Relaxed structures: TiSn2TaS8

Sheets with different numbers of (100) layers were taken from layered TiSn2TaS8, stacked as in the bulk. Indices refer to the conventional cell of the ordered crystal (P2/m). Each sheet stands free in vacuum, and its atoms and in-plane lattice relaxed.

TiSn2TaS8 (P2/m), relaxed in rVV10 (our DFT code):
{"group": "P2/m", "cell": {"a": 5.765, "b": 3.582, "c": 12.963, "beta": 90.16}, "sites": [["S", "2m", 0.2483, 0, 0.4229], ["S", "2m", 0.2484, 0, 0.9266], ["S", "2n", 0.2497, 0.5, 0.6564], ["S", "2n", 0.2548, 0.5, 0.1557], ["Sn", "2m", 0.0032, 0, 0.7585], ["Ta", "1f", 0, 0.5, 0.5], ["Ti", "1b", 0, 0.5, 0]]}

TiSn2TaS8 (P2/m), relaxed in optPBE-vdW (VASP):
{"group": "P2/m", "cell": {"a": 5.937, "b": 3.568, "c": 12.904, "beta": 90.32}, "sites": [["S", "2m", 0.2409, 0, 0.4228], ["S", "2m", 0.2412, 0, 0.9265], ["S", "2n", 0.2421, 0.5, 0.657], ["S", "2n", 0.2473, 0.5, 0.1565], ["Sn", "2m", 0.0027, 0, 0.7583], ["Ta", "1f", 0, 0.5, 0.5], ["Ti", "1b", 0, 0.5, 0]]}

TiSn2TaS8 (P2/m), relaxed in r2SCAN+D3(BJ)-ATM (our DFT code):
{"group": "P2/m", "cell": {"a": 5.854, "b": 3.525, "c": 12.708, "beta": 90.22}, "sites": [["S", "2m", 0.2411, 0, 0.9248], ["S", "2m", 0.2422, 0, 0.4213], ["S", "2n", 0.2406, 0.5, 0.6587], ["S", "2n", 0.2478, 0.5, 0.1578], ["Sn", "2m", 0.0004, 0, 0.7575], ["Ta", "1f", 0, 0.5, 0.5], ["Ti", "1b", 0, 0.5, 0]]}

A sheet of TiSn2TaS8 (P2/m), 1 layer, relaxed in r2SCAN+D3(BJ) (our DFT code):
12
Lattice="12.6884 0 0 0 3.5243 0 0 0 15.9363" pbc="T T F"
S 5.34 0 6.545
S 1.995 1.762 6.51
S 11.725 0 6.554
S 8.357 1.762 6.559
Sn 3.079 0 7.965
Sn 9.61 0 7.971
Ti 0 1.762 7.968
Ta 6.344 1.762 7.968
S 0.964 0 9.382
S 7.348 0 9.391
S 4.332 1.762 9.377
S 10.694 1.762 9.426

A sheet of TiSn2TaS8 (P2/m), 1 layer, relaxed in rVV10 (our DFT code) (doubtful: the cells may differ in a second way, such as a distortion that only some of them made, so their differences needn't come from the stated change):
12
Lattice="12.9239 0 0 0 3.579 0 0 0 15.9363" pbc="T T F"
S 5.459 0 6.535
S 11.97 0 6.53
S 2.008 1.789 6.497
S 8.483 1.789 6.527
Sn 9.804 0 7.948
Sn 3.12 0 7.988
Ti 0 1.789 7.968
Ta 6.462 1.789 7.968
S 0.954 0 9.406
S 7.465 0 9.402
S 4.441 1.789 9.409
S 10.916 1.789 9.439

A sheet of TiSn2TaS8 (P2/m), 1 layer, relaxed in optPBE-vdW (VASP) (doubtful: the cells may differ in a second way, such as a distortion that only some of them made, so their differences needn't come from the stated change):
12
Lattice="12.8666 0 0 0 3.5625 0 0 0 15.9363" pbc="T T F"
S 5.43 0 6.534
S 11.91 0 6.533
S 2.003 1.781 6.495
S 8.449 1.781 6.53
Sn 3.111 0 7.981
Sn 9.756 0 7.955
Ti 0 1.781 7.968
Ta 6.433 1.781 7.968
S 0.957 0 9.404
S 7.436 0 9.402
S 4.418 1.781 9.406
S 10.863 1.781 9.442

A sheet of TiSn2TaS8 (P2/m), 1 layer, relaxed in r2SCAN+D3(BJ)-ATM (our DFT code):
12
Lattice="12.6925 0 0 0 3.525 0 0 0 15.9363" pbc="T T F"
S 5.342 0 6.546
S 1.996 1.763 6.511
S 11.728 0 6.555
S 8.359 1.763 6.56
Sn 3.079 0 7.965
Sn 9.613 0 7.971
Ti 0 1.763 7.968
Ta 6.346 1.763 7.968
S 0.964 0 9.381
S 7.351 0 9.39
S 4.334 1.763 9.376
S 10.697 1.763 9.425

A sheet of TiSn2TaS8 (P2/m), 2 layers, relaxed in r2SCAN+D3(BJ) (our DFT code):
24
Lattice="12.6905 0 0 0 3.5226 0 0 0 21.7018" pbc="T T F"
S 5.364 0 6.548
S 11.728 0 6.499
S 1.981 1.761 6.456
S 8.334 1.761 6.537
Sn 3.08 0 7.887
Sn 9.616 0 7.893
Ti 12.679 1.761 7.94
Ta 6.327 1.761 8.017
S 0.961 0 9.327
S 7.37 0 9.389
S 4.31 1.761 9.352
S 10.683 1.761 9.37
S 5.336 0 12.313
S 2.023 1.761 12.332
S 11.745 0 12.375
S 8.396 1.761 12.35
Ta 6.379 1.761 13.684
Sn 3.091 0 13.809
Sn 9.626 0 13.815
Ti 0.027 1.761 13.762
S 0.979 0 15.202
S 7.342 0 15.154
S 4.372 1.761 15.165
S 10.725 1.761 15.246

A sheet of TiSn2TaS8 (P2/m), 2 layers, relaxed in rVV10 (our DFT code) (doubtful: the cells may differ in a second way, such as a distortion that only some of them made, so their differences needn't come from the stated change):
24
Lattice="12.942 0 0 0 3.5809 0 0 0 21.7018" pbc="T T F"
S 1.965 1.79 6.406
S 11.994 0 6.461
S 8.457 1.79 6.534
S 5.54 0 6.592
Sn 3.133 0 7.827
Sn 9.833 0 7.811
Ti 12.929 1.79 7.961
Ta 6.427 1.79 8.147
S 0.961 0 9.335
S 4.403 1.79 9.409
S 10.902 1.79 9.362
S 7.528 0 9.45
S 5.43 0 12.251
S 2.056 1.79 12.339
S 8.555 1.79 12.293
S 11.997 0 12.367
Ta 6.531 1.79 13.554
Ti 0.029 1.79 13.741
Sn 3.125 0 13.891
Sn 9.825 0 13.875
S 7.418 0 15.11
S 0.964 0 15.241
S 4.501 1.79 15.168
S 10.993 1.79 15.296

A sheet of TiSn2TaS8 (P2/m), 2 layers, relaxed in optPBE-vdW (VASP) (doubtful: the cells may differ in a second way, such as a distortion that only some of them made, so their differences needn't come from the stated change):
24
Lattice="12.8822 0 0 0 3.5661 0 0 0 21.7018" pbc="T T F"
S 11.911 0 6.348
S 1.977 1.783 6.303
S 5.508 0 6.52
S 8.408 1.783 6.46
Sn 3.117 0 7.749
Sn 9.777 0 7.743
Ti 12.873 1.783 7.816
Ta 6.397 1.783 8.071
S 0.945 0 9.216
S 4.367 1.783 9.325
S 10.859 1.783 9.264
S 7.497 0 9.38
S 5.401 0 12.322
S 2.04 1.783 12.438
S 8.531 1.783 12.377
S 11.953 0 12.485
Ta 6.501 1.783 13.631
Ti 0.025 1.783 13.886
Sn 3.121 0 13.959
Sn 9.781 0 13.952
S 7.391 0 15.182
S 4.49 1.783 15.242
S 0.987 0 15.354
S 10.921 1.783 15.399

A sheet of TiSn2TaS8 (P2/m), 2 layers, relaxed in r2SCAN+D3(BJ)-ATM (our DFT code):
24
Lattice="12.6996 0 0 0 3.5252 0 0 0 21.7018" pbc="T T F"
S 1.984 1.763 6.435
S 5.371 0 6.535
S 11.735 0 6.479
S 8.338 1.763 6.522
Sn 3.082 0 7.866
Sn 9.623 0 7.872
Ti 12.689 1.763 7.918
Ta 6.331 1.763 8.008
S 0.962 0 9.305
S 4.312 1.763 9.334
S 10.692 1.763 9.348
S 7.378 0 9.374
S 5.337 0 12.327
S 11.754 0 12.397
S 2.023 1.763 12.354
S 8.404 1.763 12.368
Ta 6.384 1.763 13.694
Sn 3.092 0 13.83
Sn 9.633 0 13.836
Ti 0.026 1.763 13.784
S 0.98 0 15.223
S 7.344 0 15.167
S 4.377 1.763 15.18
S 10.731 1.763 15.266

A sheet of TiSn2TaS8 (P2/m), 3 layers, relaxed in r2SCAN+D3(BJ) (our DFT code):
36
Lattice="12.6917 0 0 0 3.5224 0 0 0 27.4673" pbc="T T F"
S 1.985 1.761 6.423
S 11.722 0 6.458
S 8.321 1.761 6.527
S 5.376 0 6.554
Sn 3.081 0 7.856
Sn 9.617 0 7.857
Ti 12.68 1.761 7.898
Ta 6.322 1.761 8.042
S 0.953 0 9.287
S 4.3 1.761 9.344
S 10.685 1.761 9.334
S 7.382 0 9.391
S 5.358 0 12.313
S 11.745 0 12.323
S 2.008 1.761 12.276
S 8.376 1.761 12.332
Sn 3.092 0 13.727
Sn 9.631 0 13.74
Ti 0.016 1.761 13.734
Ta 6.362 1.761 13.734
S 0.978 0 15.144
S 4.348 1.761 15.135
S 7.365 0 15.154
S 10.715 1.761 15.191
S 5.341 0 18.076
S 2.038 1.761 18.134
S 8.423 1.761 18.124
S 11.77 0 18.18
Ta 6.401 1.761 19.425
Sn 3.106 0 19.61
Sn 9.643 0 19.611
Ti 0.044 1.761 19.569
S 7.347 0 20.914
S 4.402 1.761 20.941
S 1.001 0 21.009
S 10.738 1.761 21.045

A sheet of TiSn2TaS8 (P2/m), 3 layers, relaxed in rVV10 (our DFT code) (doubtful: the cells may differ in a second way, such as a distortion that only some of them made, so their differences needn't come from the stated change):
36
Lattice="12.9462 0 0 0 3.5811 0 0 0 27.4673" pbc="T T F"
S 11.988 0 6.424
S 1.977 1.791 6.387
S 8.444 1.791 6.541
S 5.551 0 6.616
Sn 3.138 0 7.821
Sn 9.837 0 7.793
Ti 12.934 1.791 7.916
Ta 6.426 1.791 8.186
S 0.946 0 9.3
S 10.909 1.791 9.337
S 4.398 1.791 9.426
S 7.539 0 9.472
S 5.489 0 12.3
S 12.003 0 12.3
S 2.018 1.791 12.251
S 8.52 1.791 12.307
Sn 3.137 0 13.737
Sn 9.841 0 13.73
Ti 0.016 1.791 13.734
Ta 6.489 1.791 13.734
S 0.975 0 15.167
S 7.489 0 15.167
S 4.459 1.791 15.16
S 10.961 1.791 15.216
S 5.44 0 17.996
S 8.58 1.791 18.041
S 2.069 1.791 18.131
S 12.032 0 18.168
Ta 6.552 1.791 19.281
Sn 9.841 0 19.647
Ti 0.044 1.791 19.551
Sn 3.141 0 19.674
S 7.427 0 20.851
S 4.534 1.791 20.927
S 0.991 0 21.043
S 11.001 1.791 21.08

A sheet of TiSn2TaS8 (P2/m), 3 layers, relaxed in optPBE-vdW (VASP) (doubtful: the cells may differ in a second way, such as a distortion that only some of them made, so their differences needn't come from the stated change):
36
Lattice="12.8861 0 0 0 3.567 0 0 0 27.4673" pbc="T T F"
S 11.907 0 6.219
S 1.988 1.784 6.19
S 5.52 0 6.448
S 8.396 1.784 6.369
Sn 3.122 0 7.646
Sn 9.782 0 7.628
Ti 12.878 1.784 7.68
Ta 6.398 1.784 8.011
S 0.933 0 9.089
S 10.866 1.784 9.142
S 4.364 1.784 9.244
S 7.509 0 9.303
S 2.014 1.784 12.249
S 5.46 0 12.298
S 11.94 0 12.303
S 8.484 1.784 12.31
Sn 3.127 0 13.731
Sn 9.791 0 13.737
Ti 0.016 1.784 13.734
Ta 6.459 1.784 13.734
S 0.978 0 15.165
S 7.458 0 15.17
S 4.434 1.784 15.157
S 10.904 1.784 15.219
S 5.409 0 18.164
S 8.554 1.784 18.223
S 2.052 1.784 18.325
S 11.985 0 18.378
Ta 6.52 1.784 19.456
Sn 3.136 0 19.839
Sn 9.796 0 19.821
Ti 0.04 1.784 19.787
S 7.399 0 21.02
S 4.522 1.784 21.098
S 1.011 0 21.248
S 10.93 1.784 21.278

A sheet of TiSn2TaS8 (P2/m), 3 layers, relaxed in r2SCAN+D3(BJ)-ATM (our DFT code):
36
Lattice="12.7041 0 0 0 3.5262 0 0 0 27.4673" pbc="T T F"
S 11.732 0 6.418
S 1.987 1.763 6.382
S 5.385 0 6.522
S 8.328 1.763 6.492
Sn 3.084 0 7.815
Sn 9.626 0 7.818
Ti 12.693 1.763 7.856
Ta 6.328 1.763 8.012
S 0.953 0 9.245
S 4.303 1.763 9.306
S 10.696 1.763 9.292
S 7.39 0 9.357
S 5.364 0 12.314
S 11.756 0 12.323
S 2.01 1.763 12.276
S 8.383 1.763 12.333
Sn 3.095 0 13.726
Sn 9.641 0 13.741
Ti 0.016 1.763 13.734
Ta 6.368 1.763 13.734
S 0.98 0 15.144
S 4.352 1.763 15.134
S 7.372 0 15.154
S 10.726 1.763 15.191
S 5.345 0 18.111
S 11.782 0 18.223
S 2.039 1.763 18.175
S 8.432 1.763 18.161
Ta 6.408 1.763 19.455
Sn 3.109 0 19.649
Ti 0.043 1.763 19.611
Sn 9.652 0 19.652
S 7.351 0 20.946
S 1.004 0 21.049
S 4.408 1.763 20.975
S 10.749 1.763 21.085
